Computed properties of K2AuI (R-3m)

The starting structure is a calculated one from the Alexandria database (agm001957367).

Method
VASP relaxed the cell in HSE06, with PBE PAW potentials (K_sv, I_GW, Au), a 450 eV cutoff, Gaussian smearing of 0.02 eV, 25% exact exchange screened at 0.2 1/Å, and energies, forces and stresses corrected to twice the k-points along each axis by r2SCAN's change. That geometry also served for TASK (GPAW). A copy was also relaxed with r2SCAN (VASP) and the machine-learned potential SevenNet-0.

Computing times, on virtual CPUs of a shared Intel Xeon server
Method | k-points | One run
HSE06 (VASP) | 5×5×5 | not given
r2SCAN (VASP) | 7×7×7 | not given
r2SCAN+D3(BJ) (GPAW) | 7×7×7 | 12 min on 2 CPUs
TASK (GPAW) | 7×7×7 | 7.6 min on 2 CPUs
DD-RSH-CAM (VASP) | 4×4×4 | not given
SevenNet-0 | n/a | under 1 s on 1 CPU
One run is the wall time to compute the 4-atom cell from scratch, at fixed geometry with those k-points, plus any analysis of its bands, orbitals and charges, which differs between methods. One run of DD-RSH-CAM (VASP) leaves out the run for its permittivity. Semilocal runs correct the energies, forces and stresses of HSE06 (VASP) for a coarse k-mesh, and a single run's time leaves them out.

Spin-orbit coupling is left out of the properties listed below, though the crystal holds I. The formation energy's elemental references include the I2 molecule. TASK is a meta-GGA for band gaps, whose exchange depends strongly on the kinetic energy density, with LDA correlation.

Structure
Trigonal, R-3m (No. 166, hexagonal axes), with a = 4.954 Å, c = 24.347 Å
K 6c (0, 0, 0.2527)
I 3b (0, 0, 1/2)
Au 3a (0, 0, 0)

Properties
Property | Method and value
Band gap (eV) | HSE06 gives 3.30, r2SCAN gives 3.19, TASK gives 4.85
Formation energy (eV/atom) | HSE06 gives −0.931, r2SCAN gives −1.029, SevenNet-0 gives −0.949
Volume per atom (Å³) | HSE06 gives 43.12, r2SCAN gives 40.95, SevenNet-0 gives 44.42
Bulk modulus (GPa) | SevenNet-0 gives 9
Harmonic-mean electron mass (m_e) | r2SCAN gives 0.477, TASK gives 0.596
Shear modulus (GPa) | SevenNet-0 gives 4
Debye temperature from elasticity (K) | SevenNet-0 gives 102

Stability
At 0 K, PBEsol in the program VASP finds no imaginary vibration at the zone centre, though SevenNet-0 finds it unstable, with imaginary vibration in a supercell of 32 atoms (down to 44i cm⁻¹).